Relaxed structures from a DFT study of Se on Si's site in MoSi2 (P6222)

They can include metastable forms and reference structures, such as a clean host or a free molecule. Learned potentials proposed many of the starting structures, and made any amorphous part.

A periodic cell (Mo54SeSi107, charge +2), relaxed in r2SCAN:
162
Lattice="0 0 13.1544 13.7519 0 0 6.876 11.9095 0" pbc="T T T"
Mo 2.283 0.005 0.001
Si 9.161 1.295 0.003
Se 13.75 1.283 -0.001
Si 2.358 2.714 0.005
Si 6.874 2.669 -0.001
Mo 9.16 3.972 0
Si 6.874 5.266 -0.001
Si 11.457 5.282 0
Si 9.167 6.64 0
Si 13.75 6.647 -0.001
Mo 16.042 7.941 0
Si 13.75 9.24 -0.001
Si 18.324 9.236 0.002
Si 6.874 10.508 -0.001
Si 11.464 10.609 0.003
Si 3.466 0.644 2.19
Si 8.037 0.649 2.196
Mo 1.144 1.975 2.178
Mo 5.729 1.982 2.191
Mo 10.322 1.978 2.194
Si 3.427 3.325 2.206
Si 7.996 3.319 2.194
Si 12.571 3.336 2.212
Si 5.751 4.619 2.193
Si 10.327 4.622 2.193
Si 14.918 4.621 2.188
Mo 3.437 5.954 2.192
Mo 8.019 5.954 2.19
Mo 12.606 5.952 2.188
Si 5.704 7.284 2.194
Si 10.294 7.287 2.191
Si 14.876 7.289 2.194
Si 8.048 8.581 2.194
Si 12.625 8.588 2.191
Si 17.204 8.586 2.196
Mo 10.31 9.923 2.189
Mo 14.898 9.923 2.19
Mo 19.472 9.932 2.191
Si 8.013 11.242 2.208
Si 17.152 11.249 2.193
Si 12.588 11.257 2.193
Si 12.56 0.613 2.301
Si 5.708 0.647 4.383
Si 10.287 0.645 4.394
Si 1.125 0.654 4.384
Mo 3.429 1.983 4.376
Mo 8.021 1.984 4.383
Mo 12.6 1.988 4.396
Si 5.748 3.318 4.384
Si 10.328 3.32 4.39
Si 14.909 3.32 4.382
Si 3.415 4.621 4.388
Si 7.999 4.618 4.385
Si 12.583 4.627 4.392
Mo 5.727 5.953 4.383
Mo 10.31 5.953 4.381
Mo 14.895 5.951 4.38
Si 8.038 7.285 4.386
Si 12.625 7.289 4.384
Si 17.205 7.286 4.386
Si 5.704 8.581 4.385
Si 10.294 8.586 4.383
Si 14.875 8.587 4.385
Mo 8.014 9.922 4.379
Mo 12.604 9.923 4.382
Mo 17.185 9.921 4.388
Si 19.493 11.234 4.418
Si 10.334 11.257 4.384
Si 14.914 11.257 4.386
Si 4.583 1.301 6.572
Si 9.165 1.301 6.581
Si 13.75 1.296 6.576
Si 2.292 2.672 6.57
Si 6.874 2.668 6.577
Si 11.456 2.672 6.583
Mo 4.583 3.968 6.572
Mo 9.166 3.968 6.578
Mo 13.75 3.971 6.575
Si 6.875 5.269 6.577
Si 11.458 5.271 6.578
Si 16.043 5.271 6.575
Si 4.582 6.636 6.577
Si 9.167 6.636 6.577
Si 13.75 6.636 6.577
Mo 6.874 7.937 6.575
Mo 11.459 7.936 6.574
Mo 16.041 7.936 6.576
Si 9.169 9.234 6.572
Si 13.751 9.238 6.577
Si 18.332 9.234 6.581
Si 6.874 10.598 6.576
Si 11.46 10.606 6.575
Si 16.04 10.606 6.578
Mo 9.166 11.905 6.569
Mo 13.75 11.908 6.575
Mo 18.334 11.905 6.581
Si 8.007 11.234 8.734
Si 3.46 0.645 8.758
Si 8.04 0.648 8.769
Si 12.622 0.654 8.767
Mo 1.147 1.988 8.757
Mo 5.726 1.984 8.771
Mo 10.319 1.983 8.777
Si 3.421 3.32 8.762
Si 8 3.318 8.768
Si 12.591 3.32 8.77
Si 5.749 4.618 8.767
Si 10.332 4.621 8.764
Si 14.916 4.627 8.76
Mo 3.439 5.953 8.773
Mo 8.021 5.954 8.771
Mo 12.605 5.951 8.774
Si 5.711 7.285 8.766
Si 10.295 7.286 8.766
Si 14.876 7.289 8.768
Si 8.044 8.581 8.767
Si 12.625 8.587 8.767
Si 17.206 8.586 8.769
Mo 5.734 9.922 8.775
Mo 10.315 9.921 8.766
Mo 14.896 9.923 8.772
Si 12.587 11.257 8.766
Si 17.167 11.256 8.768
Si 1.188 0.612 10.851
Si 10.322 3.325 10.946
Si 14.93 3.336 10.94
Si 19.487 11.243 10.944
Si 5.711 0.649 10.956
Si 10.282 0.644 10.962
Mo 3.426 1.978 10.959
Mo 8.02 1.982 10.963
Mo 12.605 1.975 10.974
Si 5.753 3.32 10.958
Si 3.421 4.621 10.959
Si 7.997 4.619 10.958
Si 12.583 4.621 10.964
Mo 5.73 5.954 10.963
Mo 10.312 5.954 10.962
Mo 14.895 5.953 10.965
Si 8.045 7.285 10.958
Si 12.625 7.29 10.959
Si 17.207 7.287 10.961
Si 5.7 8.581 10.959
Si 10.296 8.586 10.956
Si 14.875 8.588 10.961
Mo 8.029 9.933 10.962
Mo 12.602 9.924 10.963
Mo 17.19 9.923 10.964
Si 10.348 11.25 10.959
Si 14.913 11.257 10.959
Mo 11.466 0.006 13.15
Si 4.588 1.295 13.15
Si 11.39 2.714 13.147
Mo 4.588 3.971 13.15
Si 16.036 10.609 13.15
Mo 6.874 0.001 13.152
Mo 13.751 3.961 13.153
Si 16.044 5.282 13.153
Si 4.582 6.64 13.153
Mo 6.874 7.945 13.152
Mo 11.459 7.941 13.151
Si 9.176 9.237 13.151

A periodic cell (Mo54SeSi107), relaxed in r2SCAN:
162
Lattice="0 0 13.1544 13.7519 0 0 6.876 11.9095 0" pbc="T T T"
Si 4.591 1.295 0.001
Si 9.161 1.295 0
Si 2.347 2.7 0.002
Si 6.876 2.669 0.001
Si 11.405 2.701 0
Mo 9.163 3.971 0
Si 6.876 5.267 0
Si 11.46 5.278 0.002
Si 4.584 6.636 -0.001
Si 9.168 6.636 0.001
Si 13.752 6.639 0
Mo 11.46 7.94 0.002
Si 13.752 9.237 0
Si 18.327 9.233 0.006
Si 6.876 10.518 0.001
Si 11.462 10.609 0.002
Si 16.043 10.61 0
Mo 18.306 11.897 0.002
Si 3.471 0.644 2.201
Si 8.04 0.646 2.195
Mo 1.168 2.004 2.232
Mo 5.734 1.983 2.192
Mo 10.306 1.986 2.2
Si 3.423 3.328 2.205
Si 7.999 3.318 2.196
Si 12.577 3.32 2.209
Si 5.753 4.618 2.195
Si 10.332 4.62 2.197
Si 14.926 4.621 2.194
Mo 3.441 5.957 2.194
Mo 8.021 5.951 2.196
Mo 12.603 5.956 2.195
Si 5.71 7.281 2.196
Si 10.293 7.288 2.194
Si 14.877 7.289 2.193
Si 8.044 8.585 2.196
Si 12.626 8.586 2.193
Si 17.211 8.585 2.196
Mo 5.735 9.9 2.201
Mo 10.313 9.925 2.193
Mo 14.898 9.921 2.196
Si 7.987 11.25 2.186
Si 17.158 11.247 2.194
Si 12.589 11.255 2.193
Si 12.576 0.61 2.279
Si 1.12 0.644 4.384
Si 5.711 0.647 4.385
Si 10.29 0.644 4.393
Mo 3.444 1.986 4.386
Mo 8.02 1.981 4.387
Mo 12.594 1.982 4.404
Si 5.75 3.315 4.386
Si 10.33 3.321 4.391
Si 14.918 3.319 4.388
Si 3.419 4.622 4.387
Si 8.001 4.617 4.387
Si 12.584 4.62 4.388
Mo 5.729 5.949 4.387
Mo 10.311 5.954 4.388
Mo 14.899 5.954 4.386
Si 8.042 7.287 4.387
Si 12.626 7.288 4.385
Si 17.209 7.287 4.387
Si 5.708 8.577 4.388
Si 10.294 8.586 4.384
Si 14.876 8.586 4.386
Mo 8.023 9.924 4.388
Mo 12.605 9.923 4.386
Mo 17.184 9.92 4.39
Si 19.499 11.238 4.407
Si 10.334 11.255 4.386
Si 14.916 11.255 4.388
Si 4.586 1.297 6.575
Si 9.168 1.297 6.581
Si 13.753 1.288 6.578
Si 2.294 2.667 6.572
Si 6.877 2.666 6.578
Si 11.458 2.667 6.584
Mo 4.585 3.966 6.576
Mo 9.168 3.967 6.576
Mo 13.752 3.969 6.576
Si 6.876 5.265 6.577
Si 11.46 5.269 6.578
Si 16.045 5.268 6.578
Si 4.584 6.635 6.578
Si 9.168 6.635 6.577
Si 13.752 6.635 6.578
Mo 6.876 7.935 6.576
Mo 11.461 7.935 6.575
Mo 16.044 7.935 6.577
Si 9.171 9.234 6.575
Si 13.752 9.236 6.578
Si 18.334 9.234 6.58
Si 6.876 10.6 6.577
Si 11.462 10.606 6.576
Si 16.043 10.606 6.58
Mo 9.17 11.901 6.571
Mo 13.753 11.905 6.576
Mo 18.335 11.9 6.582
Si 8.005 11.236 8.744
Si 3.463 0.643 8.762
Si 8.041 0.647 8.77
Si 12.633 0.644 8.771
Mo 1.159 1.982 8.753
Mo 5.733 1.981 8.769
Mo 10.31 1.984 8.771
Si 3.423 3.321 8.764
Si 8.003 3.315 8.768
Si 12.588 3.318 8.767
Si 5.752 4.616 8.767
Si 10.333 4.621 8.767
Si 14.92 4.62 8.766
Mo 8.023 5.949 8.769
Mo 3.442 5.954 8.768
Mo 12.606 5.954 8.771
Si 5.711 7.287 8.767
Si 10.296 7.286 8.767
Si 14.879 7.289 8.769
Si 8.044 8.577 8.765
Si 12.628 8.586 8.768
Si 17.211 8.586 8.77
Mo 5.73 9.923 8.768
Mo 10.319 9.92 8.766
Mo 14.899 9.923 8.77
Si 12.589 11.255 8.767
Si 17.171 11.255 8.769
Si 1.181 0.607 10.872
Mo 12.584 2.002 10.927
Si 10.33 3.327 10.95
Si 14.93 3.322 10.944
Si 5.712 0.646 10.959
Si 10.281 0.644 10.955
Mo 3.447 1.986 10.955
Mo 8.018 1.983 10.964
Si 5.753 3.318 10.958
Si 3.421 4.62 10.958
Si 7.999 4.618 10.96
Si 12.577 4.621 10.96
Mo 5.731 5.951 10.959
Mo 10.311 5.956 10.961
Mo 14.902 5.957 10.959
Si 8.043 7.28 10.958
Si 12.627 7.289 10.962
Si 17.211 7.288 10.96
Si 5.707 8.584 10.958
Si 10.293 8.584 10.959
Si 14.878 8.586 10.961
Mo 8.017 9.899 10.953
Mo 12.606 9.921 10.959
Mo 17.19 9.924 10.962
Si 10.347 11.246 10.962
Si 19.516 11.247 10.968
Si 14.916 11.255 10.961
Se 13.754 1.31 13.149
Si 9.176 9.233 13.149
Mo 4.59 3.971 13.153
Mo 13.752 3.985 13.152
Si 16.044 5.278 13.153
Mo 6.876 7.927 13.153
Mo 16.045 7.94 13.151
Mo 9.197 11.899 13.153
Mo 13.752 11.906 13.153

A periodic cell (Mo54SeSi107, charge +1, atomic moments summing to 0.8 μB), relaxed in r2SCAN:
162
Lattice="0 0 13.1544 13.7519 0 0 6.876 11.9095 0" pbc="T T T"
Si 9.162 1.294 0.001
Se 13.753 1.296 -0.001
Si 2.354 2.706 0.002
Si 6.876 2.667 0
Mo 9.163 3.97 0
Si 6.876 5.265 -0.001
Si 11.46 5.278 0.001
Si 4.584 6.637 -0.001
Si 9.168 6.637 0
Si 13.752 6.642 -0.001
Mo 11.46 7.939 -0.001
Si 13.752 9.237 0
Si 18.327 9.234 0.004
Si 6.876 10.513 -0.001
Si 11.463 10.608 0.002
Mo 9.179 11.906 -0.001
Si 3.47 0.643 2.195
Si 8.039 0.647 2.195
Mo 1.158 1.988 2.204
Mo 5.732 1.982 2.191
Mo 10.314 1.981 2.197
Si 3.426 3.325 2.205
Si 7.999 3.318 2.195
Si 12.574 3.327 2.211
Si 5.753 4.618 2.194
Si 10.33 4.62 2.195
Si 14.923 4.62 2.191
Mo 3.44 5.954 2.192
Mo 8.021 5.951 2.193
Mo 12.605 5.953 2.192
Si 5.707 7.282 2.195
Si 10.294 7.287 2.193
Si 14.877 7.288 2.193
Si 8.047 8.582 2.194
Si 12.626 8.586 2.192
Si 17.208 8.584 2.196
Mo 5.728 9.915 2.196
Mo 10.313 9.923 2.191
Mo 14.899 9.921 2.193
Si 8.002 11.245 2.197
Si 17.156 11.247 2.193
Si 12.589 11.255 2.193
Si 12.568 0.61 2.29
Si 1.124 0.648 4.384
Si 5.711 0.646 4.383
Si 10.289 0.643 4.393
Mo 3.438 1.983 4.381
Mo 8.021 1.982 4.385
Mo 12.597 1.984 4.4
Si 5.75 3.316 4.385
Si 10.33 3.32 4.39
Si 14.914 3.318 4.384
Si 3.418 4.62 4.387
Si 8.001 4.616 4.386
Si 12.585 4.622 4.39
Mo 5.729 5.951 4.384
Mo 10.311 5.953 4.384
Mo 14.897 5.952 4.382
Si 8.041 7.285 4.386
Si 12.626 7.288 4.384
Si 17.208 7.285 4.386
Si 5.707 8.579 4.386
Si 10.295 8.585 4.384
Si 14.876 8.585 4.386
Mo 8.02 9.922 4.383
Mo 12.605 9.922 4.384
Mo 17.185 9.919 4.388
Si 19.497 11.235 4.412
Si 10.335 11.255 4.385
Si 14.915 11.255 4.387
Si 4.585 1.298 6.573
Si 9.167 1.298 6.581
Si 13.752 1.291 6.577
Si 2.294 2.668 6.57
Si 6.876 2.666 6.577
Si 11.458 2.668 6.583
Mo 4.584 3.966 6.573
Mo 9.167 3.966 6.577
Mo 13.752 3.969 6.575
Si 6.876 5.266 6.577
Si 11.46 5.268 6.578
Si 16.045 5.268 6.576
Si 4.583 6.634 6.577
Si 9.168 6.634 6.577
Si 13.752 6.634 6.577
Mo 6.876 7.935 6.575
Mo 11.461 7.934 6.574
Mo 16.043 7.934 6.576
Si 9.17 9.233 6.573
Si 13.752 9.236 6.577
Si 18.334 9.233 6.58
Si 6.876 10.598 6.576
Si 11.462 10.605 6.575
Si 16.042 10.605 6.579
Mo 9.169 11.901 6.57
Mo 13.752 11.905 6.575
Mo 18.335 11.901 6.581
Si 8.007 11.234 8.739
Si 3.462 0.643 8.759
Si 8.041 0.646 8.769
Si 12.628 0.648 8.768
Mo 1.155 1.984 8.755
Mo 5.731 1.981 8.77
Mo 10.315 1.982 8.774
Si 3.423 3.319 8.763
Si 8.002 3.315 8.768
Si 12.59 3.318 8.769
Si 5.751 4.616 8.767
Si 10.334 4.619 8.766
Si 14.919 4.622 8.763
Mo 8.023 5.95 8.77
Mo 3.441 5.952 8.77
Mo 12.606 5.951 8.773
Si 5.712 7.285 8.766
Si 10.296 7.285 8.766
Si 14.878 7.287 8.769
Si 8.044 8.578 8.766
Si 12.627 8.585 8.767
Si 17.208 8.585 8.769
Mo 5.732 9.921 8.771
Mo 10.318 9.919 8.766
Mo 14.898 9.921 8.771
Si 12.588 11.255 8.766
Si 17.17 11.254 8.768
Si 1.184 0.609 10.862
Mo 12.594 1.987 10.949
Si 10.327 3.325 10.948
Si 14.93 3.327 10.942
Si 5.712 0.647 10.957
Si 10.282 0.643 10.958
Mo 3.437 1.981 10.956
Mo 8.019 1.982 10.963
Si 5.754 3.318 10.958
Si 3.421 4.619 10.958
Si 7.999 4.617 10.959
Si 12.581 4.62 10.962
Mo 5.731 5.951 10.961
Mo 10.312 5.954 10.962
Mo 14.899 5.954 10.962
Si 8.045 7.281 10.958
Si 12.627 7.288 10.96
Si 17.21 7.286 10.96
Si 5.704 8.581 10.958
Si 10.295 8.584 10.957
Si 14.877 8.586 10.961
Mo 8.024 9.914 10.957
Mo 12.605 9.921 10.961
Mo 17.191 9.922 10.963
Si 10.348 11.247 10.96
Si 19.502 11.245 10.956
Si 14.915 11.255 10.96
Si 9.177 9.234 13.15
Si 4.59 1.294 13.152
Si 11.398 2.705 13.151
Mo 4.59 3.97 13.151
Mo 13.752 3.971 13.153
Si 16.045 5.279 13.152
Mo 6.876 7.935 13.152
Mo 16.044 7.939 13.152
Si 16.041 10.608 13.152
Mo 13.752 11.907 13.152
Mo 18.325 11.906 13.152

A periodic cell (Mo24SeSi47, charge +2), relaxed in HSE06:
72
Lattice="0 -7.9397 -6.5772 0 -7.9397 6.5772 -9.1679 0 -6.5772" pbc="T T T"
Si -8.029 -8.609 -10.942
Mo -8.034 -9.927 -8.769
Si -5.712 -8.592 -8.768
Si -8.044 -7.282 -8.769
Mo -5.74 -5.956 -8.776
Si -8.006 -4.624 -8.772
Se -9.155 -14.595 -6.584
Si -6.818 -13.165 -6.578
Si -6.866 -10.6 -6.584
Si -4.591 -9.238 -6.583
Mo -6.875 -7.939 -6.578
Mo -2.275 -7.922 -6.582
Si -9.161 -6.648 -6.579
Si -4.582 -6.639 -6.58
Si -6.882 -5.266 -6.584
Mo -9.167 -3.957 -6.573
Mo -4.587 -3.966 -6.573
Si -6.866 -2.665 -6.58
Si -5.707 -15.234 -4.385
Mo -8.025 -13.904 -4.411
Si -5.737 -12.559 -4.373
Si -8.004 -11.265 -4.388
Si -3.42 -11.256 -4.386
Mo -5.728 -9.929 -4.394
Mo -1.157 -9.911 -4.388
Si -8.033 -8.616 -4.418
Si -3.468 -8.6 -4.385
Si -5.714 -7.291 -4.394
Mo -3.43 -5.962 -4.381
Mo -8.022 -5.949 -4.404
Si -5.747 -4.622 -4.387
Si -1.176 -4.613 -4.368
Si -8.002 -3.317 -4.389
Si -3.429 -3.314 -4.384
Mo -5.735 -1.985 -4.388
Si -1.19 -7.319 -4.285
Si -7.99 -7.32 -2.304
Si -3.472 -15.233 -2.195
Mo -1.144 -13.906 -2.18
Si -3.425 -12.559 -2.203
Si -5.754 -11.258 -2.193
Si -1.174 -11.263 -2.189
Mo -8.014 -9.914 -2.197
Mo -3.441 -9.93 -2.192
Si -5.697 -8.602 -2.193
Si -1.133 -8.612 -2.163
Si -3.465 -7.292 -2.187
Mo -5.746 -5.961 -2.198
Mo -1.146 -5.951 -2.182
Si -7.992 -4.609 -2.211
Si -3.416 -4.621 -2.187
Si -5.749 -3.32 -2.194
Si -1.177 -3.319 -2.189
Mo -3.438 -1.984 -2.193
Si -2.362 -13.174 -0.005
Mo -0.001 -11.924 0.003
Si -2.286 -10.601 0.003
Si -4.586 -9.237 0.004
Si -0.007 -9.238 -0.003
Mo -6.89 -7.928 0.011
Mo -2.293 -7.94 0.007
Si -4.574 -6.64 0
Si -2.299 -5.267 0.002
Mo -4.577 -3.966 0.002
Si -2.29 -2.666 0.002
Si -0.01 -1.397 -0.005
Mo -1.139 -9.926 2.189
Si -3.451 -8.592 2.194
Si -1.134 -7.281 2.19
Mo -3.434 -5.955 2.194
Si -1.16 -4.625 2.195
Si -1.136 -8.605 4.366

A periodic cell (Mo24SeSi47, charge +1, net moment 1 μB), relaxed in HSE06:
72
Lattice="0 -7.9397 -6.5772 0 -7.9397 6.5772 -9.1679 0 -6.5772" pbc="T T T"
Si -8.044 -8.598 -10.956
Mo -8.026 -9.924 -8.772
Si -5.713 -8.592 -8.768
Si -8.051 -7.286 -8.771
Mo -5.736 -5.955 -8.773
Si -8.004 -4.628 -8.772
Se -9.15 -14.58 -6.589
Si -6.824 -13.175 -6.58
Si -6.864 -10.604 -6.583
Si -4.589 -9.232 -6.581
Mo -6.875 -7.94 -6.578
Mo -2.3 -7.934 -6.575
Si -9.161 -6.652 -6.579
Si -4.58 -6.639 -6.579
Si -6.883 -5.267 -6.586
Mo -4.587 -3.965 -6.569
Si -6.867 -2.668 -6.583
Si -5.703 -15.233 -4.38
Mo -8.008 -13.888 -4.373
Si -5.741 -12.554 -4.374
Si -8 -11.268 -4.388
Si -3.419 -11.254 -4.387
Mo -5.726 -9.922 -4.392
Mo -1.153 -9.929 -4.385
Si -8.039 -8.612 -4.413
Si -3.463 -8.597 -4.384
Si -5.713 -7.292 -4.393
Mo -8.022 -5.952 -4.409
Mo -3.437 -5.953 -4.38
Si -5.75 -4.616 -4.388
Si -1.172 -4.624 -4.37
Si -8.004 -3.316 -4.388
Si -3.427 -3.314 -4.381
Mo -5.735 -1.98 -4.389
Si -1.179 -7.318 -4.299
Si -7.995 -7.321 -2.29
Si -3.473 -15.232 -2.196
Mo -1.157 -13.894 -2.207
Si -3.425 -12.558 -2.202
Si -5.757 -11.258 -2.194
Si -1.179 -11.263 -2.191
Mo -8.025 -9.928 -2.204
Mo -3.444 -9.927 -2.19
Si -5.698 -8.601 -2.194
Si -1.129 -8.612 -2.17
Si -3.464 -7.291 -2.188
Mo -5.732 -5.957 -2.203
Mo -1.156 -5.951 -2.175
Si -7.992 -4.617 -2.209
Si -3.414 -4.621 -2.187
Si -5.753 -3.32 -2.194
Si -1.176 -3.32 -2.191
Mo -3.441 -1.984 -2.192
Si -2.354 -13.18 -0.004
Mo -0.002 -11.915 -0.001
Si -2.284 -10.605 0.002
Si -4.588 -9.237 0.004
Si -0.008 -9.241 -0.007
Mo -6.867 -7.941 0.003
Mo -2.288 -7.941 0.009
Si -4.571 -6.641 0
Si -2.3 -5.269 0.005
Mo -4.578 -3.969 0.004
Mo 0.001 -3.965 0.005
Si -2.288 -2.669 0.001
Si -0.012 -1.384 0
Mo -1.143 -9.924 2.187
Si -3.452 -8.591 2.195
Si -1.129 -7.287 2.191
Mo -3.439 -5.953 2.192
Si -1.163 -4.626 2.193
Si -1.123 -8.601 4.38

A periodic cell (Mo24SeSi47, charge -2), relaxed in HSE06:
72
Lattice="0 -7.9397 -6.5772 0 -7.9397 6.5772 -9.1679 0 -6.5772" pbc="T T T"
Si -8.064 -8.574 -10.987
Mo -8.024 -9.948 -8.799
Si -5.708 -8.603 -8.777
Si -8.06 -7.319 -8.759
Si -7.978 -4.631 -8.751
Mo -5.696 -5.957 -8.735
Si -6.86 -13.185 -6.553
Mo -4.593 -11.903 -6.581
Si -6.862 -10.607 -6.572
Si -4.587 -9.237 -6.582
Mo -6.873 -7.965 -6.588
Mo -2.294 -7.926 -6.593
Si -9.161 -6.673 -6.576
Si -4.562 -6.649 -6.578
Si -6.871 -5.276 -6.582
Mo -4.576 -3.963 -6.553
Si -6.867 -2.674 -6.581
Mo -9.109 -11.867 -6.429
Si -5.734 -15.222 -4.375
Si -5.727 -12.567 -4.364
Si -7.964 -11.266 -4.352
Si -3.426 -11.258 -4.383
Mo -5.702 -9.914 -4.379
Mo -1.156 -9.949 -4.39
Si -8.031 -8.63 -4.411
Si -3.438 -8.605 -4.384
Si -5.713 -7.294 -4.387
Mo -7.998 -5.98 -4.433
Mo -3.432 -5.965 -4.377
Si -5.754 -4.627 -4.38
Si -8.007 -3.335 -4.384
Si -3.425 -3.326 -4.374
Mo -5.733 -1.986 -4.385
Mo -7.979 -13.868 -4.25
Si -1.13 -7.299 -4.322
Si -1.155 -4.653 -4.334
Mo -1.168 -13.994 -2.387
Si -8.04 -7.347 -2.294
Si -3.477 -15.245 -2.229
Si -3.412 -12.578 -2.208
Si -5.737 -11.262 -2.185
Si -1.158 -11.317 -2.17
Mo -8.023 -9.967 -2.207
Mo -3.438 -9.94 -2.18
Si -5.7 -8.607 -2.187
Si -1.132 -8.633 -2.18
Si -3.463 -7.296 -2.182
Mo -5.73 -5.957 -2.203
Si -8.045 -4.632 -2.168
Si -3.426 -4.628 -2.185
Si -5.773 -3.33 -2.187
Si -1.173 -3.336 -2.189
Mo -3.45 -1.999 -2.18
Mo -1.174 -5.97 -2.144
Se -0.08 -14.462 -0.174
Si -2.329 -13.184 -0.004
Si -2.275 -10.617 0.011
Si -0.001 -9.269 -0.005
Si -4.602 -9.245 0.006
Mo -6.85 -7.963 -0.033
Mo -2.289 -7.97 0.003
Si -4.601 -6.648 -0.005
Si -2.31 -5.278 0.001
Mo 0.001 -3.979 0.005
Si -2.293 -2.682 0.002
Si -0.007 -1.366 -0.008
Mo -1.176 -9.934 2.206
Si -3.461 -8.602 2.189
Si -1.135 -7.347 2.159
Mo -3.489 -5.944 2.153
Si -1.187 -4.632 2.168
Si -1.097 -8.629 4.372

A periodic cell (Mo24SeSi47, charge -4), relaxed in HSE06:
72
Lattice="0 -7.9397 -6.5772 0 -7.9397 6.5772 -9.1679 0 -6.5772" pbc="T T T"
Si -8.006 -8.582 -10.932
Mo -8.038 -5.993 -10.565
Mo -7.998 -9.933 -8.776
Si -5.711 -8.574 -8.775
Mo -5.694 -5.941 -8.68
Si -7.996 -4.579 -8.654
Si -8.074 -7.371 -8.649
Si -6.809 -13.212 -6.62
Mo -4.607 -11.912 -6.577
Si -6.886 -10.623 -6.576
Si -4.571 -9.242 -6.591
Mo -6.881 -7.972 -6.551
Mo -2.345 -7.994 -6.561
Si -4.544 -6.662 -6.572
Si -6.868 -5.271 -6.55
Si -6.858 -2.654 -6.596
Mo -4.576 -3.95 -6.545
Se -8.859 -14.355 -6.321
Si -5.839 -15.201 -4.429
Si -5.8 -12.615 -4.363
Si -8.065 -11.335 -4.378
Si -3.456 -11.27 -4.393
Mo -5.739 -9.937 -4.393
Mo -1.143 -9.947 -4.373
Si -8.05 -8.63 -4.387
Si -3.455 -8.603 -4.397
Si -5.706 -7.303 -4.402
Mo -8.012 -5.966 -4.422
Mo -3.409 -5.953 -4.404
Si -5.743 -4.604 -4.389
Si -1.094 -4.646 -4.384
Si -8.007 -3.308 -4.385
Si -3.387 -3.332 -4.383
Mo -5.746 -1.971 -4.38
Si -1.129 -7.292 -4.288
Mo -1.211 -13.884 -2.325
Si -8.08 -7.311 -2.259
Mo -5.696 -5.953 -2.25
Si -8 -4.645 -2.251
Si -3.454 -15.216 -2.202
Si -3.458 -12.583 -2.196
Si -5.759 -11.265 -2.199
Si -1.221 -11.268 -2.234
Mo -8.066 -9.97 -2.227
Mo -3.461 -9.931 -2.219
Si -5.697 -8.624 -2.244
Si -1.141 -8.626 -2.174
Si -3.448 -7.286 -2.19
Si -3.431 -4.64 -2.196
Si -5.748 -3.317 -2.199
Si -1.179 -3.329 -2.187
Mo -3.457 -2.002 -2.209
Mo -1.22 -5.983 -2.089
Mo -0.05 -11.861 -0.184
Mo -6.811 -8.001 -0.192
Si -2.269 -13.207 -0.03
Si -2.297 -10.603 -0.017
Si -4.605 -9.263 -0.018
Si -0.023 -9.281 -0.002
Mo -2.305 -7.986 0.03
Si -4.609 -6.681 -0.012
Si -0.021 -6.666 0.036
Si -2.34 -5.259 0.013
Mo -0.019 -3.953 0.036
Si -2.301 -2.657 -0.004
Si -0.012 -1.326 0.006
Mo -1.157 -9.946 2.204
Si -3.508 -8.59 2.196
Si -1.142 -7.335 2.192
Mo -3.496 -5.953 2.15
Si -1.209 -4.626 2.181
Si -1.111 -8.57 4.437

A periodic cell (Mo24SeSi47, charge -3, net moment 1 μB), relaxed in HSE06:
72
Lattice="0 -7.9397 -6.5772 0 -7.9397 6.5772 -9.1679 0 -6.5772" pbc="T T T"
Si -8.045 -8.572 -10.995
Mo -8.025 -9.951 -8.793
Si -5.704 -8.6 -8.776
Si -8.06 -7.324 -8.75
Mo -5.693 -5.959 -8.728
Si -7.984 -4.625 -8.741
Mo -4.587 -11.902 -6.572
Si -6.858 -10.613 -6.566
Si -9.167 -9.271 -6.582
Si -4.582 -9.246 -6.582
Mo -6.874 -7.968 -6.584
Mo -2.326 -7.959 -6.562
Si -9.162 -6.673 -6.574
Si -4.565 -6.657 -6.574
Si -6.87 -5.277 -6.578
Mo -4.587 -3.964 -6.553
Si -6.861 -2.675 -6.587
Si -6.87 -13.199 -6.548
Mo -9.094 -11.873 -6.417
Si -5.758 -15.216 -4.394
Si -5.733 -12.576 -4.361
Si -3.426 -11.262 -4.384
Mo -1.145 -9.955 -4.388
Mo -5.71 -9.916 -4.369
Si -8.036 -8.631 -4.405
Si -3.44 -8.609 -4.383
Si -5.716 -7.297 -4.384
Mo -7.989 -5.988 -4.429
Mo -3.428 -5.965 -4.378
Si -5.754 -4.628 -4.377
Si -8.004 -3.335 -4.384
Si -3.424 -3.332 -4.375
Mo -5.735 -1.99 -4.368
Si -7.962 -11.268 -4.344
Si -1.121 -7.297 -4.33
Si -1.157 -4.656 -4.326
Mo -7.986 -13.861 -4.217
Mo -1.178 -13.988 -2.406
Si -8.044 -7.35 -2.282
Si -3.48 -15.249 -2.217
Si -3.412 -12.585 -2.207
Si -5.741 -11.266 -2.184
Si -1.151 -11.317 -2.173
Mo -8.045 -9.971 -2.215
Mo -3.429 -9.945 -2.186
Si -5.69 -8.614 -2.194
Si -1.129 -8.632 -2.186
Si -3.461 -7.301 -2.182
Mo -5.727 -5.957 -2.199
Si -8.049 -4.637 -2.166
Si -3.433 -4.635 -2.184
Si -5.771 -3.332 -2.186
Si -1.174 -3.333 -2.189
Mo -3.45 -2.008 -2.191
Mo -1.181 -5.975 -2.138
Se -0.086 -14.418 -0.19
Mo -6.812 -8 -0.081
Si -2.329 -13.194 -0.006
Si -2.277 -10.624 0.008
Si -4.605 -9.254 0.002
Mo -2.287 -7.975 0
Si -4.598 -6.66 -0.003
Si -2.314 -5.274 -0.001
Mo -0.003 -3.978 0.007
Si -2.298 -2.682 0.002
Si -0.008 -1.359 -0.006
Mo -1.18 -9.936 2.197
Si -3.467 -8.604 2.187
Si -1.136 -7.354 2.154
Mo -3.491 -5.948 2.151
Si -1.183 -4.635 2.164
Si -1.117 -8.626 4.381
